Relaxed structures: NbMo5

Films of NbMo5 with (010) faces were cut to different thicknesses. Each has the bulk's composition, and bare surfaces. Indices refer to the conventional cell of the ordered crystal (Cmmm). On the cubic axes of the simpler crystal in which Nb and Mo aren't told apart, (010) is of the type {110}. The in-plane lattice was held at the bulk's, and all atoms relaxed.

The (010) surface of NbMo5 (Cmmm), 6.7 Å film, relaxed in LDA (Quantum ESPRESSO):
6
Lattice="4.4256 0 0 0 3.1311 0 0 0 17.4995" pbc="T T F"
Mo 0 0 6.627
Mo 2.213 1.566 6.56
Nb 2.213 0 8.75
Mo 0 1.566 8.75
Mo 0 0 10.873
Mo 2.213 1.566 10.94

The (010) surface of NbMo5 (Cmmm), 13.3 Å film, relaxed in LDA (Quantum ESPRESSO):
12
Lattice="4.4256 0 0 0 3.1311 0 0 0 24.1497" pbc="T T F"
Mo 0 0 6.628
Mo 2.213 1.566 6.581
Nb 2.213 0 8.745
Mo 0 1.566 8.745
Mo 0 0 10.974
Mo 2.213 1.566 10.997
Mo 2.213 0 13.153
Mo 0 1.566 13.176
Mo 0 0 15.404
Nb 2.213 1.566 15.405
Mo 0 1.566 17.521
Mo 2.213 0 17.568

The (010) surface of NbMo5 (Cmmm), 20.0 Å film, relaxed in LDA (Quantum ESPRESSO):
18
Lattice="4.4256 0 0 0 3.1311 0 0 0 30.7998" pbc="T T F"
Mo 0 0 6.628
Mo 2.213 1.566 6.583
Nb 2.213 0 8.745
Mo 0 1.566 8.748
Mo 0 0 10.973
Mo 2.213 1.566 11
Mo 2.213 0 13.147
Mo 0 1.566 13.176
Mo 0 0 15.4
Nb 2.213 1.566 15.4
Mo 0 1.566 17.624
Mo 2.213 0 17.652
Mo 0 0 19.827
Mo 2.213 1.566 19.8
Nb 2.213 0 22.055
Mo 0 1.566 22.052
Mo 0 0 24.171
Mo 2.213 1.566 24.217
